Relaxed structures: Y2Fe3Si

In Y2Fe3Si, one Y atom in 12 was replaced by Ti or Gd. All runs used one cell of 36 atoms, in which the atoms and the lattice relaxed.

Y2Fe3Si (P63/mmc), spin-polarized, relaxed in r2SCAN (doubtful):
{"group": "P6_3/mmc", "cell": {"a": 5.216, "c": 8.581}, "sites": [["Fe", "6h", 0.1697, 0.3393, 0.75], ["Si", "2a", 0, 0, 0], ["Y", "4f", "1/3", "2/3", 0.0627]]}

Ti substituting for Y in Y2Fe3Si (P63/mmc), 1 in 12, spin-polarized, relaxed in PBEsol (doubtful):
{"group": "P31m", "cell": {"a": 8.778, "c": 8.097}, "sites": [["Fe", "3c", 0, 0.4988, 0.2493], ["Fe", "3c", 0, 0.8383, 0.7572], ["Fe", "6d", 0.1599, 0.3253, 0.2465], ["Fe", "6d", 0.1692, 0.6679, 0.7505], ["Si", "3c", 0, 0.6673, 0.5002], ["Si", "3c", 0, 0.6734, 0.001], ["Ti", "1a", 0, 0, 0.0608], ["Y", "1a", 0, 0, 0.4323], ["Y", "2b", "1/3", "2/3", 0.0647], ["Y", "2b", "1/3", "2/3", 0.4337], ["Y", "3c", 0, 0.3313, 0.9372], ["Y", "3c", 0, 0.3332, 0.5645]]}

Ti substituting for Y in Y2Fe3Si (P63/mmc), 1 in 12, spin-polarized, relaxed in r2SCAN (doubtful):
{"group": "P31m", "cell": {"a": 8.982, "c": 8.512}, "sites": [["Fe", "3c", 0, 0.4965, 0.7513], ["Fe", "3c", 0, 0.8384, 0.2441], ["Fe", "6d", 0.1621, 0.3266, 0.7531], ["Fe", "6d", 0.1693, 0.668, 0.2496], ["Si", "3c", 0, 0.6675, 0.4992], ["Si", "3c", 0, 0.673, 0.9992], ["Ti", "1a", 0, 0, 0.9397], ["Y", "1a", 0, 0, 0.5634], ["Y", "2b", "1/3", "2/3", 0.5649], ["Y", "2b", "1/3", "2/3", 0.939], ["Y", "3c", 0, 0.3292, 0.0602], ["Y", "3c", 0, 0.3331, 0.4369]]}

Gd substituting for Y in Y2Fe3Si (P63/mmc), 1 in 12, spin-polarized, relaxed in PBEsol:
{"group": "P31m", "cell": {"a": 8.827, "c": 8.145}, "sites": [["Fe", "3c", 0, 0.4973, 0.2502], ["Fe", "3c", 0, 0.8359, 0.749], ["Fe", "6d", 0.1652, 0.3341, 0.2501], ["Fe", "6d", 0.169, 0.6664, 0.7502], ["Gd", "1a", 0, 0, 0.0645], ["Si", "3c", 0, 0.6653, 0.9999], ["Si", "3c", 0, 0.6666, 0.5003], ["Y", "1a", 0, 0, 0.4332], ["Y", "2b", "1/3", "2/3", 0.0646], ["Y", "2b", "1/3", "2/3", 0.4358], ["Y", "3c", 0, 0.3321, 0.9358], ["Y", "3c", 0, 0.3331, 0.5646]]}

Gd substituting for Y in Y2Fe3Si (P63/mmc), 1 in 12, spin-polarized, relaxed in r2SCAN (doubtful):
{"group": "P31m", "cell": {"a": 9.027, "c": 8.585}, "sites": [["Fe", "3c", 0, 0.4963, 0.2504], ["Fe", "3c", 0, 0.8358, 0.7479], ["Fe", "6d", 0.1647, 0.334, 0.2503], ["Fe", "6d", 0.1691, 0.6663, 0.7503], ["Gd", "1a", 0, 0, 0.0611], ["Si", "3c", 0, 0.6651, 0.0005], ["Si", "3c", 0, 0.6664, 0.5], ["Y", "1a", 0, 0, 0.4347], ["Y", "2b", "1/3", "2/3", 0.0633], ["Y", "2b", "1/3", "2/3", 0.438], ["Y", "3c", 0, 0.332, 0.9377], ["Y", "3c", 0, 0.3329, 0.5628]]}
